Monoclinic HfTaRu2O8 from first principles

This crystal was modelled from HfWTi2O8 (C2/m; itself made from TiO2 by substitution) by replacing W by Ta, then replacing Ti by Ru.

The geometry is from r2SCAN (VASP, 520 eV cutoff) under symmetry constraints. Single-point runs followed with LAK (VASP). Values from PBEsol (VASP) and the machine-learned potential SevenNet-0 follow a separate relaxation.

Computing times, on virtual CPUs of a shared Intel Xeon server
Method | k-points | One run
r2SCAN (VASP) | 6×6×6 | not given
r2SCAN (GPAW) | 6×6×6 | 12 min on 8 CPUs
PBEsol (VASP) | 6×6×6 | not given
LAK (VASP) | 6×6×6 | not given
HSE06 (VASP) | 3×3×4 | not given
SevenNet-0 | n/a | under 1 s on 1 CPU
One run is the wall time to compute the 12-atom cell from scratch, at fixed geometry with those k-points, plus any analysis of its bands, orbitals and charges, which differs between methods.

r2SCAN tends to overstate a metal's moments. The density of states is a broadened average over interpolated bands, and can be 20% or more from the value at the Fermi level itself. The spins were started parallel, and another order may lie lower.

data_HfTaRu2O8
_symmetry_space_group_name_H-M 'C2/m'
_symmetry_Int_Tables_number 12
_cell_length_a 9.307
_cell_length_b 6.34
_cell_length_c 4.648
_cell_angle_alpha 90
_cell_angle_beta 90.2
_cell_angle_gamma 90
loop_
_atom_site_label
_atom_site_fract_x
_atom_site_fract_y
_atom_site_fract_z
O1 0.0972 0.2604 0.3042
O2 0.3446 0 0.2001
O3 0.1528 0 0.8183
Ru1 0.25 0.25 0
Hf1 0 0 0.5
Ta1 0 0.5 0.5

Property | Method and value
Formation energy (eV/atom) | r2SCAN gives −2.329, SevenNet-0 gives −2.091
Spin moment per atom (μB) | r2SCAN gives 0.25, PBEsol gives 0.10, LAK gives 0.25
Volume per atom (Å³) | r2SCAN gives 11.43, SevenNet-0 gives 11.69
Bulk modulus (GPa) | SevenNet-0 gives 224
Density of states within 0.4 eV of E_F (states/eV per atom) | r2SCAN gives 0.34, PBEsol gives 0.62, LAK gives 0.29

It has no band gap in r2SCAN, and the states at the Fermi level are mainly Ru d.

At 0 K, SevenNet-0 finds no imaginary vibration in a supercell of 24 atoms.